Y6IrS12 (R-3)

This crystal was built from Y6IrO12 (R-3) by replacing O by S.

Method
Structure relaxed by r2SCAN in the program VASP. Relaxed separately: PBEsol (VASP) and the machine-learned potential MACE-MPA-0.

Computing times, on virtual CPUs of a shared Intel Xeon server
Method | k-points | One run
r2SCAN (VASP) | 5×5×5 | 12 min on 16 CPUs
PBEsol (VASP) | 5×5×5 | 7.9 min on 16 CPUs
HSE06 (VASP) | 3×3×3 | 42 min on 16 CPUs
MACE-MPA-0 | n/a | under 1 s on 1 CPU
One run is the wall time to compute the 19-atom cell from scratch, at fixed geometry with those k-points, plus any analysis of its bands, orbitals and charges, which differs between methods.

A machine-learned potential finds that this structure, once disturbed, distorts and gains at least 46 meV per atom. r2SCAN tends to overstate a metal's moments. The formation energy's elemental references include the S8 molecule. The density of states is a broadened average over interpolated bands, and can be 20% or more from the value at the Fermi level itself. The spins were started parallel, and another order may lie lower.

Structure
Trigonal, R-3 (No. 148, hexagonal axes), with a = 11.665 Å, c = 11.120 Å
S 18f (0.1822, 0.2173, 0.3978), 18f (0.1956, 0.0583, 0.1136)
Y 18f (0.1118, 0.3929, 0.0224)
Ir 3a (0, 0, 0)

Properties
Formation energy (eV/atom): r2SCAN gives −1.810, PBEsol gives −1.603, MACE-MPA-0 gives −1.550
Spin moment per atom (μB): r2SCAN gives 0.13, PBEsol gives 0.04
Volume per atom (Å³): r2SCAN gives 22.99, PBEsol gives 22.07, MACE-MPA-0 gives 22.97
Density of states within 0.4 eV of E_F (states/eV per atom): r2SCAN gives 0.61, PBEsol gives 0.71

It has no band gap in r2SCAN, and the states at the Fermi level are mainly S p and Ir d.

Stability
At 0 K, MACE-MPA-0 finds almost no stiffness against one strain.